Relaxed structures: HfZrTiN3

Biaxial strain was applied to HfZrTiN3 in the (0001) plane. Positive strain is tensile. The atoms and the rest of the lattice relaxed, so that the only stress is the imposed one.

HfZrTiN3 (P-6m2), -1% biaxial strain in the (0001) plane, relaxed in PBE (VASP):
{"group": "P-6m2", "cell": {"a": 3.073, "c": 16.139}, "sites": [["Hf", "1b", 0, 0, 0.5], ["Hf", "1e", "2/3", "1/3", 0], ["N", "2h", "1/3", "2/3", 0.0844], ["N", "2h", "1/3", "2/3", 0.2416], ["N", "2h", "1/3", "2/3", 0.4155], ["Ti", "2g", 0, 0, 0.1633], ["Zr", "2i", "2/3", "1/3", 0.3278]]}

HfZrTiN3 (P-6m2), -0.5% biaxial strain in the (0001) plane, relaxed in PBE (VASP):
{"group": "P-6m2", "cell": {"a": 3.089, "c": 16.105}, "sites": [["Hf", "1b", 0, 0, 0.5], ["Hf", "1e", "2/3", "1/3", 0], ["N", "2h", "1/3", "2/3", 0.0843], ["N", "2h", "1/3", "2/3", 0.2418], ["N", "2h", "1/3", "2/3", 0.4156], ["Ti", "2g", 0, 0, 0.1634], ["Zr", "2i", "2/3", "1/3", 0.3278]]}

HfZrTiN3 (P-6m2), +0.5% biaxial strain in the (0001) plane, relaxed in PBE (VASP):
{"group": "P-6m2", "cell": {"a": 3.12, "c": 16.043}, "sites": [["Hf", "1b", 0, 0, 0.5], ["Hf", "1e", "2/3", "1/3", 0], ["N", "2h", "1/3", "2/3", 0.0841], ["N", "2h", "1/3", "2/3", 0.2422], ["N", "2h", "1/3", "2/3", 0.4157], ["Ti", "2g", 0, 0, 0.1634], ["Zr", "2i", "2/3", "1/3", 0.3279]]}

HfZrTiN3 (P-6m2), +1% biaxial strain in the (0001) plane, relaxed in PBE (VASP):
{"group": "P-6m2", "cell": {"a": 3.135, "c": 16.013}, "sites": [["Hf", "1b", 0, 0, 0.5], ["Hf", "1e", "2/3", "1/3", 0], ["N", "2h", "1/3", "2/3", 0.084], ["N", "2h", "1/3", "2/3", 0.2424], ["N", "2h", "1/3", "2/3", 0.4157], ["Ti", "2g", 0, 0, 0.1634], ["Zr", "2i", "2/3", "1/3", 0.328]]}

HfZrTiN3 (P-6m2), +1% biaxial strain in the (0001) plane, other dimensions held, relaxed in PBE (VASP):
{"group": "P-6m2", "cell": {"a": 3.135, "c": 16.073}, "sites": [["Hf", "1b", 0, 0, 0.5], ["Hf", "1e", "2/3", "1/3", 0], ["N", "2h", "1/3", "2/3", 0.084], ["N", "2h", "1/3", "2/3", 0.2424], ["N", "2h", "1/3", "2/3", 0.4157], ["Ti", "2g", 0, 0, 0.1635], ["Zr", "2i", "2/3", "1/3", 0.328]]}
